Relaxed structures: ScInN2

Biaxial strain was applied to ScInN2 in the (0001) plane. Positive strain is tensile. The atoms and the rest of the lattice relaxed, so that the only stress is the imposed one.

ScInN2 (P3m1), -1.5% biaxial strain in the (0001) plane, relaxed in PBEsol (VASP):
{"group": "P3m1", "cell": {"a": 3.483, "c": 5.564}, "sites": [["In", "1b", "1/3", "2/3", 0.5019], ["N", "1a", 0, 0, 0.3708], ["N", "1b", "1/3", "2/3", 0.8922], ["Sc", "1a", 0, 0, 0.9951]]}

ScInN2 (P3m1), -0.75% biaxial strain in the (0001) plane, relaxed in PBEsol (VASP):
{"group": "P3m1", "cell": {"a": 3.509, "c": 5.514}, "sites": [["In", "1b", "1/3", "2/3", 0.4999], ["N", "1a", 0, 0, 0.3726], ["N", "1b", "1/3", "2/3", 0.8944], ["Sc", "1a", 0, 0, 0.9931]]}

ScInN2 (P3m1), +0.75% biaxial strain in the (0001) plane, relaxed in PBEsol (VASP):
{"group": "P3m1", "cell": {"a": 3.562, "c": 5.403}, "sites": [["In", "1b", "1/3", "2/3", 0.4953], ["N", "1a", 0, 0, 0.3767], ["N", "1b", "1/3", "2/3", 0.8991], ["Sc", "1a", 0, 0, 0.9889]]}

ScInN2 (P3m1), +1.5% biaxial strain in the (0001) plane, relaxed in PBEsol (VASP):
{"group": "P3m1", "cell": {"a": 3.589, "c": 5.337}, "sites": [["In", "1b", "1/3", "2/3", 0.4924], ["N", "1a", 0, 0, 0.3794], ["N", "1b", "1/3", "2/3", 0.9019], ["Sc", "1a", 0, 0, 0.9864]]}

ScInN2 (P3m1), +1.5% biaxial strain in the (0001) plane, other dimensions held, relaxed in PBEsol (VASP):
{"group": "P3m1", "cell": {"a": 3.589, "c": 5.461}, "sites": [["In", "1b", "1/3", "2/3", 0.4961], ["N", "1a", 0, 0, 0.3758], ["N", "1b", "1/3", "2/3", 0.8983], ["Sc", "1a", 0, 0, 0.9899]]}
